Relaxed structures: ZnGeN2

In ZnGeN2, every Ge atom was replaced by Si or Sn. Each began in the structure of ZnGeN2, and the atoms and the lattice relaxed within its symmetry.

ZnGeN2 (P-6m2), unstable to distortion according to a learned potential, relaxed in r2SCAN+rVV10 (our DFT code):
{"group": "P-6m2", "cell": {"a": 3.225, "c": 5.621}, "sites": [["Ge", "1a", 0, 0, 0], ["N", "1d", "1/3", "2/3", 0.5], ["N", "1e", "2/3", "1/3", 0], ["Zn", "1b", 0, 0, 0.5]]}

ZnGeN2 (P-6m2), unstable to distortion according to a learned potential, relaxed in rVV10 (our DFT code):
{"group": "P-6m2", "cell": {"a": 3.292, "c": 5.892}, "sites": [["Ge", "1a", 0, 0, 0], ["N", "1d", "1/3", "2/3", 0.5], ["N", "1e", "2/3", "1/3", 0], ["Zn", "1b", 0, 0, 0.5]]}

ZnSiN2 (P-6m2), unstable to distortion according to a learned potential, relaxed in r2SCAN+rVV10 (our DFT code):
{"group": "P-6m2", "cell": {"a": 3.119, "c": 5.423}, "sites": [["N", "1d", "1/3", "2/3", 0.5], ["N", "1e", "2/3", "1/3", 0], ["Si", "1a", 0, 0, 0], ["Zn", "1b", 0, 0, 0.5]]}

ZnSiN2 (P-6m2), unstable to distortion according to a learned potential, relaxed in rVV10 (our DFT code):
{"group": "P-6m2", "cell": {"a": 3.168, "c": 5.642}, "sites": [["N", "1d", "1/3", "2/3", 0.5], ["N", "1e", "2/3", "1/3", 0], ["Si", "1a", 0, 0, 0], ["Zn", "1b", 0, 0, 0.5]]}

ZnSnN2 (P-6m2), unstable to distortion according to a learned potential, relaxed in r2SCAN+rVV10 (our DFT code):
{"group": "P-6m2", "cell": {"a": 3.429, "c": 5.723}, "sites": [["N", "1d", "1/3", "2/3", 0.5], ["N", "1e", "2/3", "1/3", 0], ["Sn", "1a", 0, 0, 0], ["Zn", "1b", 0, 0, 0.5]]}

ZnSnN2 (P-6m2), unstable to distortion according to a learned potential, relaxed in rVV10 (our DFT code):
{"group": "P-6m2", "cell": {"a": 3.493, "c": 5.946}, "sites": [["N", "1d", "1/3", "2/3", 0.5], ["N", "1e", "2/3", "1/3", 0], ["Sn", "1a", 0, 0, 0], ["Zn", "1b", 0, 0, 0.5]]}

ZnSnN2 (P-6m2), unstable to distortion according to a learned potential, relaxed in rev-vdW-DF2 (VASP):
{"group": "P-6m2", "cell": {"a": 3.461, "c": 5.808}, "sites": [["N", "1d", "1/3", "2/3", 0.5], ["N", "1e", "2/3", "1/3", 0], ["Sn", "1a", 0, 0, 0], ["Zn", "1b", 0, 0, 0.5]]}

ZnSiN2 (P-6m2), held on the lattice of ZnGeN2, relaxed in r2SCAN+rVV10 (our DFT code):
{"group": "P-6m2", "cell": {"a": 3.226, "c": 5.622}, "sites": [["N", "1d", "1/3", "2/3", 0.5], ["N", "1e", "2/3", "1/3", 0], ["Si", "1a", 0, 0, 0], ["Zn", "1b", 0, 0, 0.5]]}

ZnSiN2 (P-6m2), held on the lattice of ZnGeN2, relaxed in rVV10 (our DFT code):
{"group": "P-6m2", "cell": {"a": 3.292, "c": 5.892}, "sites": [["N", "1d", "1/3", "2/3", 0.5], ["N", "1e", "2/3", "1/3", 0], ["Si", "1a", 0, 0, 0], ["Zn", "1b", 0, 0, 0.5]]}

ZnSiN2 (P-6m2), held on the lattice of ZnGeN2, relaxed in rev-vdW-DF2 (VASP):
{"group": "P-6m2", "cell": {"a": 3.26, "c": 5.706}, "sites": [["N", "1d", "1/3", "2/3", 0.5], ["N", "1e", "2/3", "1/3", 0], ["Si", "1a", 0, 0, 0], ["Zn", "1b", 0, 0, 0.5]]}
